Computed properties of SrCu2Sn (R-3m)

The starting structure is a calculated one from the Alexandria database (agm002145955).

Our DFT code relaxed the cell in r2SCAN, with our DFT code's soft PAW datasets, plane waves to 500 eV, Gaussian smearing of 0.1 eV. A copy was also relaxed with PBEsol (our DFT code).

Computing times, on virtual CPUs of a shared AMD EPYC server
Method | k-points | One run
r2SCAN (our DFT code) | 10×10×10 | 46 s on 1 CPU
PBEsol (our DFT code) | 10×10×10 | 34 s on 1 CPU
SCAN (VASP) | 10×10×10 | not given
HSE06 (our DFT code) | 8×8×8 | 46 s on 6 CPUs
One run is the wall time to compute the 4-atom cell from scratch, at fixed geometry with those k-points, plus any analysis of its bands, orbitals and charges, which differs between methods.

The plasma energy is the unscreened one, from the bands' slopes on the Fermi surface, which was sampled on a fine grid of its own, and not on the k-mesh. It is not the plasmon's energy, which is shifted by transitions between bands. Among metals that have been measured, Drude fits to optical data mostly come within 10% of such values for simple and noble metals. They are up to about 40% lower for transition metals and their compounds, and lower still for strongly correlated ones. The mean over directions is a root mean square, and can be far from the value in any one direction: here the values in the basal plane and along c differ by a factor of up to 1.9. The resistivity is only the part that phonons cause in a perfect, ordered crystal, by the Boltzmann equation with harmonic phonons and no thermal expansion. In tests, half of 74 compounds measured 1.1 to 2 times r2SCAN's value, or 1.2 to 2.1 times PBEsol's, in part from their defects. A quarter measured more, carbides often several times as much, and a few about a third less than was computed. The mean over directions is the inverse of the mean conductivity, and is near a polycrystal's value.

The crystal is trigonal, R-3m (No. 166, hexagonal axes), with a = 4.462 Å, c = 15.883 Å. Its sites are Cu 6c (0, 0, 0.1916); Sr 3a (0, 0, 0); Sn 3b (0, 0, 1/2).

Formation energy (eV/atom): r2SCAN gives −0.283, PBEsol gives −0.261
Volume per atom (Å³): r2SCAN gives 22.82, PBEsol gives 22.18
Resistivity from phonons at 300 K (mean over directions), in μΩ cm: r2SCAN gives 19.5, PBEsol gives 17.8
Drude plasma energy (mean over directions), in eV: r2SCAN gives 4.61, PBEsol gives 4.78

It has no band gap in r2SCAN. It has none in HSE06 either.

At 0 K, r2SCAN finds no imaginary vibration in a supercell of 256 atoms.